Relaxed structures: YSc2InN4

One point defect at a time was put into YSc2InN4: In-on-Sc antisite; In vacancy; O interstitial. The perfect cell has 32 atoms. Its lattice was held, and the atoms relaxed.

YSc2InN4 (Cmmm), relaxed in r2SCAN+rVV10:
{"group": "Cmmm", "cell": {"a": 6.496, "b": 9.344, "c": 3.29}, "sites": [["In", "2b", 0, 0.5, 0], ["N", "4h", 0.2463, 0.5, 0.5], ["N", "4i", 0, 0.2487, 0], ["Sc", "4f", 0.25, 0.25, 0.5], ["Y", "2a", 0, 0, 0]]}

A neutral In-on-Sc antisite in YSc2InN4 (Cmmm), 32-atom cell, relaxed in r2SCAN:
{"group": "C2/m", "cell": {"a": 13.016, "b": 6.592, "c": 11.405, "beta": 124.79}, "sites": [["In", "2b", 0, 0.5, 0], ["In", "8j", 0.2474, 0.2512, 0.7482], ["N", "4i", 0.1247, 0.5, 0.749], ["N", "4i", 0.1254, 0, 0.7493], ["N", "4i", 0.1272, 0, 0.2497], ["N", "4i", 0.1323, 0.5, 0.2555], ["N", "8j", 0.1238, 0.2503, 0.498], ["N", "8j", 0.1281, 0.2429, 0.0005], ["Sc", "2a", 0, 0, 0], ["Sc", "2c", 0, 0, 0.5], ["Sc", "2d", 0, 0.5, 0.5], ["Sc", "4i", 0.2487, 0, 0.9993], ["Sc", "4i", 0.2499, 0, 0.5], ["Y", "8j", 0.0008, 0.2503, 0.2495]]}

A neutral In-on-Sc antisite in YSc2InN4 (Cmmm), 32-atom cell, relaxed in PBEsol:
{"group": "C2/m", "cell": {"a": 12.921, "b": 6.557, "c": 11.343, "beta": 124.72}, "sites": [["In", "2d", 0, 0.5, 0.5], ["In", "8j", 0.001, 0.2487, 0.2479], ["N", "4i", 0.1228, 0, 0.7497], ["N", "4i", 0.1238, 0.5, 0.7564], ["N", "4i", 0.1245, 0.5, 0.2492], ["N", "4i", 0.125, 0, 0.2489], ["N", "8j", 0.1263, 0.2497, 0.0029], ["N", "8j", 0.1283, 0.2419, 0.5002], ["Sc", "2a", 0, 0, 0], ["Sc", "2b", 0, 0.5, 0], ["Sc", "2c", 0, 0, 0.5], ["Sc", "4i", 0.2494, 0, 0.5008], ["Sc", "4i", 0.2499, 0.5, 0], ["Y", "8j", 0.2485, 0.2503, 0.7494]]}

A neutral In-on-Sc antisite in YSc2InN4 (Cmmm), 32-atom cell, relaxed in r2SCAN+rVV10:
{"group": "C2/m", "cell": {"a": 12.992, "b": 6.579, "c": 11.38, "beta": 124.81}, "sites": [["In", "2a", 0, 0, 0], ["In", "8j", 0.0009, 0.2512, 0.7483], ["N", "4i", 0.1224, 0.5, 0.2497], ["N", "4i", 0.1232, 0, 0.2555], ["N", "4i", 0.124, 0, 0.7493], ["N", "4i", 0.1244, 0.5, 0.7491], ["N", "8j", 0.1258, 0.2503, 0.5019], ["N", "8j", 0.1275, 0.257, 0.9994], ["Sc", "2b", 0, 0.5, 0], ["Sc", "2c", 0, 0, 0.5], ["Sc", "2d", 0, 0.5, 0.5], ["Sc", "4i", 0.2496, 0.5, 0.0008], ["Sc", "4i", 0.2499, 0, 0.5], ["Y", "8j", 0.2486, 0.2497, 0.2494]]}

A neutral In vacancy in YSc2InN4 (Cmmm), 32-atom cell, spin-polarized, relaxed in r2SCAN:
{"group": "Fmmm", "cell": {"a": 6.592, "b": 13.016, "c": 18.732}, "sites": [["In", "4a", 0, 0, 0], ["In", "8c", 0, 0.25, 0.25], ["N", "8i", 0, 0, 0.1246], ["N", "8i", 0, 0, 0.3711], ["N", "16k", 0.25, 0.1269, 0.25], ["N", "16m", 0, 0.2471, 0.3758], ["N", "16o", 0.2348, 0.1278, 0], ["Sc", "32p", 0.2463, 0.1235, 0.3778], ["Y", "8h", 0, 0.2399, 0.5], ["Y", "8i", 0, 0, 0.2486]]}

A neutral In vacancy in YSc2InN4 (Cmmm), 32-atom cell, spin-polarized, relaxed in PBEsol (doubtful):
{"group": "Fmmm", "cell": {"a": 6.557, "b": 12.921, "c": 18.646}, "sites": [["In", "4a", 0, 0, 0], ["In", "8c", 0, 0.25, 0.25], ["N", "8i", 0, 0, 0.1248], ["N", "8i", 0, 0, 0.3713], ["N", "16k", 0.25, 0.1264, 0.25], ["N", "16m", 0, 0.2469, 0.3761], ["N", "16o", 0.2348, 0.1282, 0], ["Sc", "32p", 0.2459, 0.1231, 0.3778], ["Y", "8h", 0, 0.2399, 0.5], ["Y", "8i", 0, 0, 0.2488]]}

A neutral In vacancy in YSc2InN4 (Cmmm), 32-atom cell, spin-polarized, relaxed in r2SCAN+rVV10:
{"group": "Fmmm", "cell": {"a": 6.579, "b": 12.992, "c": 18.687}, "sites": [["In", "4b", 0, 0, 0.5], ["In", "8c", 0, 0.25, 0.25], ["N", "8i", 0, 0, 0.1287], ["N", "8i", 0, 0, 0.3754], ["N", "16k", 0.25, 0.1269, 0.25], ["N", "16m", 0, 0.2474, 0.1243], ["N", "16o", 0.2351, 0.1276, 0.5], ["Sc", "32p", 0.2466, 0.1235, 0.1223], ["Y", "8h", 0, 0.2399, 0], ["Y", "8i", 0, 0, 0.2513]]}

A neutral O interstitial in YSc2InN4 (Cmmm), 32-atom cell, relaxed in r2SCAN:
33
Lattice="0 0 6.5923 6.5082 0 -3.2961 0 9.366 -3.2961" pbc="T T T"
N 4.854 9.22 -4.981
Sc 5.103 6.952 -4.897
In 3.254 9.287 -3.348
N 3.254 6.947 -3.109
Sc 1.654 6.968 -1.757
Sc 4.854 6.968 -1.757
Sc 4.86 2.329 -1.672
N 1.608 4.581 -1.672
N 4.9 4.581 -1.672
N 3.254 7.022 -0.379
N 3.254 2.315 -0.053
N 0.006 2.255 -0.025
N 6.502 2.255 -0.025
In 0.007 4.557 -0.017
In 6.501 4.557 -0.017
Y 3.254 4.659 -0.014
N 0.01 6.964 0.026
N 6.498 6.964 0.026
Y 0.023 9.34 -0.03
Y 6.486 9.34 -0.03
O 3.254 6.709 1.015
N 1.642 0.005 1.6
N 4.866 0.005 1.6
Sc 1.618 2.278 1.6
Sc 4.89 2.278 1.6
N 1.555 4.556 1.636
N 4.954 4.556 1.636
N 1.654 9.22 1.612
Sc 1.405 6.952 1.695
In 3.254 0.014 3.241
Y 3.254 4.64 3.242
N 3.254 2.305 3.301
Sc 1.648 2.329 4.92

A neutral O interstitial in YSc2InN4 (Cmmm), 32-atom cell, relaxed in PBEsol:
33
Lattice="0 0 6.5575 6.4606 0 -3.2787 0 9.3228 -3.2787" pbc="T T T"
N 4.824 9.172 -4.956
Sc 5.075 6.916 -4.873
In 3.23 9.243 -3.333
N 3.23 6.905 -3.092
Sc 4.826 2.321 -1.665
N 1.603 4.561 -1.665
N 4.858 4.561 -1.665
Sc 1.644 6.936 -1.747
Sc 4.817 6.936 -1.747
N 3.23 6.976 -0.364
N 3.23 2.312 -0.054
N 0.006 2.237 -0.024
N 6.454 2.237 -0.024
In 0.006 4.535 -0.019
In 6.454 4.535 -0.019
Y 3.23 4.637 -0.012
N 0.007 6.939 0.028
N 6.453 6.939 0.028
Y 0.022 9.294 -0.031
Y 6.439 9.294 -0.031
O 3.23 6.687 1.021
N 1.626 0.009 1.59
N 4.835 0.009 1.59
Sc 1.606 2.267 1.589
Sc 4.855 2.267 1.589
N 1.549 4.534 1.625
N 4.911 4.534 1.625
N 1.636 9.172 1.602
Sc 1.385 6.916 1.685
In 3.23 0.024 3.223
Y 3.23 4.619 3.225
N 3.23 2.305 3.287
Sc 1.635 2.321 4.893

A neutral O interstitial in YSc2InN4 (Cmmm), 32-atom cell, relaxed in r2SCAN+rVV10:
33
Lattice="0 0 6.579 6.4959 0 -3.2895 0 9.3436 -3.2895" pbc="T T T"
N 4.844 9.201 -4.971
Sc 5.093 6.933 -4.886
In 3.248 9.263 -3.34
N 3.248 6.931 -3.106
Sc 1.648 6.95 -1.752
Sc 4.848 6.95 -1.752
Sc 4.852 2.32 -1.669
N 1.605 4.573 -1.669
N 4.891 4.573 -1.669
N 3.248 7.006 -0.377
N 3.248 2.308 -0.052
N 0.006 2.25 -0.025
N 6.49 2.25 -0.025
In 0.008 4.547 -0.018
In 6.488 4.547 -0.018
Y 3.248 4.648 -0.014
N 0.012 6.946 0.025
N 6.483 6.946 0.025
Y 0.022 9.316 -0.03
Y 6.473 9.316 -0.03
O 3.248 6.695 1.016
N 1.639 0.003 1.596
N 4.857 0.003 1.596
Sc 1.616 2.272 1.598
Sc 4.88 2.272 1.598
N 1.552 4.547 1.633
N 4.944 4.547 1.633
N 1.652 9.201 1.608
Sc 1.403 6.933 1.693
In 3.248 0.012 3.235
Y 3.248 4.63 3.236
N 3.248 2.299 3.292
Sc 1.644 2.32 4.91
